Zn2SiGeP2Sb2 (P1)

Zn2SiGeP2Sb2 was derived from ZnSiPAs (Cc) by replacing As by Sb, then making a 1 + 1 superlattice of Si and Ge (001) planes (on the ordered crystal's own axes).

The geometry is from HSE06 (VASP, 500 eV cutoff). Values from r2SCAN (VASP) and the machine-learned potential MACE-MPA-0 follow a separate relaxation.

Computing times, on virtual CPUs of a shared AMD EPYC server
Method | k-points | One run
HSE06 (VASP) | 3×3×3 | not given
r2SCAN (VASP) | 5×5×5 | not given
MS0 (VASP) | 5×5×5 | not given
GLLB-SC (GPAW) | 5×5×5 | 3 min on 2 CPUs
MACE-MPA-0 | n/a | under 1 s on 1 CPU
One run is the wall time to compute the 8-atom cell from scratch, at fixed geometry with those k-points, plus any analysis of its bands, orbitals and charges, which differs between methods. Semilocal runs correct the energies, forces and stresses of HSE06 (VASP) for a coarse k-mesh, and a single run's time leaves them out.

Spin-orbit coupling is left out of the properties listed below, though the crystal holds Sb. The formation energy's elemental references include orthorhombic P. The HSE06 k-mesh is coarse, which can put its gap about 0.05 eV off.

Triclinic, P1 (No. 1), with a = 5.774 Å, b = 5.781 Å, c = 6.867 Å, α = 114.2°, β = 113.9°, γ = 90.0°
Ge (0.583, 0.366, 0.500)
Si (0.365, 0.580, 0.000)
P (0.484, 0.254, 0.755), (0.250, 0.491, 0.245)
Zn (0.865, 0.161, 0.000), (0.160, 0.867, 0.500)
Sb (0.734, 0.980, 0.245), (0.996, 0.738, 0.754)

Property | Method and value
Band gap (eV) | HSE06 gives 1.25, r2SCAN gives 0.80
Formation energy (eV/atom) | HSE06 gives −0.151, r2SCAN gives −0.153, MACE-MPA-0 gives −0.110
Volume per atom (Å³) | HSE06 gives 23.41, r2SCAN gives 23.29, MACE-MPA-0 gives 23.85
Bulk modulus (GPa) | MACE-MPA-0 gives 64
Harmonic-mean hole mass (m_e) | r2SCAN gives 0.18

In HSE06 the gap is indirect; the valence edge is mainly Sb p and P p. The hybrid DD-RSH-CAM in the program VASP has no result, as it needs a permittivity, and no sound one was reached.

At 0 K, MACE-MPA-0 finds no imaginary vibration in a supercell of 64 atoms.